Relaxed structures: Ni3Pd

Films of Ni3Pd with (111) faces were cut to different thicknesses. Each has the bulk's composition, and bare surfaces. The in-plane lattice was held at the bulk's, and all atoms relaxed.

Ni3Pd (Pm-3m), spin-polarized, relaxed in PBE (Quantum ESPRESSO):
{"group": "Pm-3m", "cell": {"a": 3.645}, "sites": [["Ni", "3c", 0, 0.5, 0.5], ["Pd", "1a", 0, 0, 0]]}

The (111) surface of Ni3Pd (Pm-3m), 4.2 Å film, spin-polarized, relaxed in PBE (Quantum ESPRESSO):
8
Lattice="5.1551 0 0 -2.5776 4.4645 0 0 0 15.1039" pbc="T T F"
Pd 2.578 1.488 6.38
Ni 0 1.473 6.579
Ni -1.302 3.728 6.579
Ni 1.302 3.728 6.579
Ni 1.276 0.737 8.525
Ni 3.879 0.737 8.525
Ni 2.578 2.991 8.525
Pd 0 2.976 8.724

The (111) surface of Ni3Pd (Pm-3m), 6.3 Å film, spin-polarized, relaxed in PBE (Quantum ESPRESSO):
12
Lattice="5.1551 0 0 -2.5776 4.4645 0 0 0 17.2078" pbc="T T F"
Pd 2.578 1.488 6.451
Ni 0 1.44 6.564
Ni -1.331 3.745 6.564
Ni 1.331 3.745 6.564
Ni 1.289 0.744 8.604
Ni 3.866 0.744 8.604
Pd 0 2.976 8.604
Ni 2.578 2.976 8.604
Ni 2.578 0.049 10.644
Ni 1.331 2.208 10.644
Ni 3.824 2.208 10.644
Pd 0 0 10.756

The (111) surface of Ni3Pd (Pm-3m), 8.4 Å film, spin-polarized, relaxed in PBE (Quantum ESPRESSO):
16
Lattice="5.1551 0 0 -2.5776 4.4645 0 0 0 19.3117" pbc="T T F"
Pd 2.578 1.488 6.432
Ni 0 1.45 6.572
Ni -1.322 3.739 6.572
Ni 1.322 3.739 6.572
Ni 1.304 0.753 8.599
Ni 3.851 0.753 8.599
Pd 0 2.976 8.634
Ni 2.578 2.958 8.599
Pd 0 0 10.677
Ni 2.578 0.018 10.713
Ni 1.304 2.223 10.713
Ni 3.851 2.223 10.713
Ni 0 1.526 12.74
Ni -1.256 3.701 12.74
Ni 1.256 3.701 12.74
Pd 2.578 1.488 12.88
